Monoclinic SrCa2PbTeSe3 from first principles

SrCa2PbTeSe3 was modelled from SrCa2PbTe4 (P2/m) by replacing 75% of the Te by Se in an ordered pattern.

How was it computed?
Our DFT code relaxed the cell in r2SCAN, with our DFT code's soft PAW datasets, plane waves to 500 eV, Gaussian smearing of 0.02 eV. That geometry also served for G0W0@PBEsol (VASP).

Computing times, on virtual CPUs of a shared AMD EPYC server
Method | k-points | One run
r2SCAN (our DFT code) | 3×5×3 | 59 s on 1 CPU
GLLB-SC (GPAW) | 3×5×3 | not given
r2SCAN-L (VASP) | 3×5×3 | not given
HSE06 (our DFT code) | 2×3×2 | 56 s on 1 CPU
r2SCAN50+SOC (our DFT code) | 2×3×2 | 7.3 min on 2 CPUs
G0W0@PBEsol (VASP) | 2×3×2 | not given
evGW@r2SCAN (VASP) | 2×3×2 | not given
One run is the wall time to compute the 8-atom cell from scratch, at fixed geometry with those k-points, plus any analysis of its bands, orbitals and charges, which differs between methods.

The G0W0@PBEsol gap is rough, as its basis and k-mesh aren't fully converged. Spin-orbit coupling is left out of the properties listed below, though the crystal holds Pb and Te.

What does the calculation predict?
Method | Band gap (eV) | Formation energy (eV/atom) | Volume per atom (Å³) | Mean static permittivity
r2SCAN | 2.57 | −1.807 | 29.82 | 23.5
G0W0@PBEsol | 2.84 | n/a | n/a | n/a

evGW@r2SCAN tends to overestimate gaps. The self-consistent evGW@r2SCAN in the program VASP gives a band gap of 3.33 eV. r2SCAN50 typically makes a semiconductor's gap 2.2 eV too wide. The hybrid r2SCAN50+SOC in our DFT code disagrees on the band gap, giving 4.52 eV. GLLB-SC in the program GPAW disagrees on the band gap, giving 3.70 eV.

What is known of its stability?
At 0 K, r2SCAN finds no imaginary vibration at the zone centre. Its r2SCAN energy of mixing from SrCa2PbTe4 and SrCa2PbSe4 in the P2/m structure is +24 meV/atom.

Where are the atoms?
The crystal is monoclinic (Pm). Its primitive cell in JSON:
{"lattice_angstrom": [[7.5783, 0.0, 0.012], [0.0, 4.3739, 0.0], [-2.5254, 0.0, 7.1923]], "species": ["Ca", "Ca", "Sr", "Se", "Se", "Se", "Te", "Pb"], "fractional": [[0.0064, 0.5, 0.4959], [0.4862, 0.0, 0.4877], [0.0138, 0.0, 0.0122], [0.245, 0.0, 0.7359], [0.7531, 0.0, 0.2614], [0.2523, 0.5, 0.266], [0.7427, 0.5, 0.7386], [0.5006, 0.5, 0.0022]]}